Relaxed structures: MgCd4SSe4

In MgCd4SSe4, every Mg atom was replaced by Be or Zn. Each began in the structure of MgCd4SSe4, and the atoms and the lattice relaxed within its symmetry.

MgCd4SSe4 (Imm2), relaxed in SCAN+rVV10 (VASP):
{"group": "Imm2", "cell": {"a": 4.262, "b": 4.265, "c": 29.824}, "sites": [["Cd", "2b", 0, 0.5, 0.2051], ["Cd", "2b", 0, 0.5, 0.3932], ["Cd", "2b", 0, 0.5, 0.6011], ["Cd", "2b", 0, 0.5, 0.997], ["Mg", "2b", 0, 0.5, 0.8043], ["S", "2a", 0, 0, 0.8457], ["Se", "2a", 0, 0, 0.0488], ["Se", "2a", 0, 0, 0.257], ["Se", "2a", 0, 0, 0.4449], ["Se", "2a", 0, 0, 0.6529]]}

MgCd4SSe4 (Imm2), relaxed in WC (SIESTA):
{"group": "Imm2", "cell": {"a": 4.273, "b": 4.275, "c": 29.88}, "sites": [["Cd", "2b", 0, 0.5, 0.0029], ["Cd", "2b", 0, 0.5, 0.3993], ["Cd", "2b", 0, 0.5, 0.6063], ["Cd", "2b", 0, 0.5, 0.7958], ["Mg", "2b", 0, 0.5, 0.1956], ["S", "2a", 0, 0, 0.653], ["Se", "2a", 0, 0, 0.0546], ["Se", "2a", 0, 0, 0.2439], ["Se", "2a", 0, 0, 0.4511], ["Se", "2a", 0, 0, 0.8476]]}

BeCd4SSe4 (Imm2), relaxed in SCAN+rVV10 (VASP):
{"group": "Imm2", "cell": {"a": 4.062, "b": 4.1, "c": 30.177}, "sites": [["Be", "2a", 0, 0, 0.1966], ["Cd", "2a", 0, 0, 0.0055], ["Cd", "2a", 0, 0, 0.3967], ["Cd", "2a", 0, 0, 0.6143], ["Cd", "2a", 0, 0, 0.7879], ["S", "2b", 0, 0.5, 0.664], ["Se", "2b", 0, 0.5, 0.0595], ["Se", "2b", 0, 0.5, 0.2329], ["Se", "2b", 0, 0.5, 0.4507], ["Se", "2b", 0, 0.5, 0.8419]]}

ZnCd4SSe4 (Imm2), relaxed in PBEsol (our DFT code):
{"group": "Imm2", "cell": {"a": 4.179, "b": 4.202, "c": 29.801}, "sites": [["Cd", "2b", 0, 0.5, 0.004], ["Cd", "2b", 0, 0.5, 0.3983], ["Cd", "2b", 0, 0.5, 0.6095], ["Cd", "2b", 0, 0.5, 0.7927], ["S", "2a", 0, 0, 0.6572], ["Se", "2a", 0, 0, 0.0565], ["Se", "2a", 0, 0, 0.2395], ["Se", "2a", 0, 0, 0.4509], ["Se", "2a", 0, 0, 0.8453], ["Zn", "2b", 0, 0.5, 0.1961]]}

ZnCd4SSe4 (Imm2), relaxed in SCAN+rVV10 (VASP):
{"group": "Imm2", "cell": {"a": 4.189, "b": 4.207, "c": 29.926}, "sites": [["Cd", "2a", 0, 0, 0.0043], ["Cd", "2a", 0, 0, 0.3983], ["Cd", "2a", 0, 0, 0.6096], ["Cd", "2a", 0, 0, 0.7922], ["S", "2b", 0, 0.5, 0.6575], ["Se", "2b", 0, 0.5, 0.0568], ["Se", "2b", 0, 0.5, 0.2391], ["Se", "2b", 0, 0.5, 0.4512], ["Se", "2b", 0, 0.5, 0.8451], ["Zn", "2a", 0, 0, 0.1959]]}

ZnCd4SSe4 (Imm2), relaxed in WC (SIESTA):
{"group": "Imm2", "cell": {"a": 4.196, "b": 4.221, "c": 29.947}, "sites": [["Cd", "2b", 0, 0.5, 0.004], ["Cd", "2b", 0, 0.5, 0.3984], ["Cd", "2b", 0, 0.5, 0.6094], ["Cd", "2b", 0, 0.5, 0.7929], ["S", "2a", 0, 0, 0.6568], ["Se", "2a", 0, 0, 0.0565], ["Se", "2a", 0, 0, 0.2398], ["Se", "2a", 0, 0, 0.451], ["Se", "2a", 0, 0, 0.8454], ["Zn", "2b", 0, 0.5, 0.1958]]}
